Relaxed structures: NaLaTi2O6

In NaLaTi2O6, every Na atom was replaced by Li or K. Each began in the structure of NaLaTi2O6, and the atoms and the lattice relaxed within its symmetry.

NaLaTi2O6 (P4/mmm), unstable to distortion according to a learned potential, relaxed in LDA (VASP):
{"group": "P4/mmm", "cell": {"a": 3.818, "c": 7.737}, "sites": [["La", "1c", 0.5, 0.5, 0], ["Na", "1d", 0.5, 0.5, 0.5], ["O", "1a", 0, 0, 0], ["O", "1b", 0, 0, 0.5], ["O", "4i", 0, 0.5, 0.232], ["Ti", "2g", 0, 0, 0.2591]]}

KLaTi2O6 (P4/mmm), relaxed in LDA (VASP):
{"group": "P4/mmm", "cell": {"a": 3.852, "c": 7.747}, "sites": [["K", "1d", 0.5, 0.5, 0.5], ["La", "1c", 0.5, 0.5, 0], ["O", "1a", 0, 0, 0], ["O", "1b", 0, 0, 0.5], ["O", "4i", 0, 0.5, 0.229], ["Ti", "2g", 0, 0, 0.2565]]}
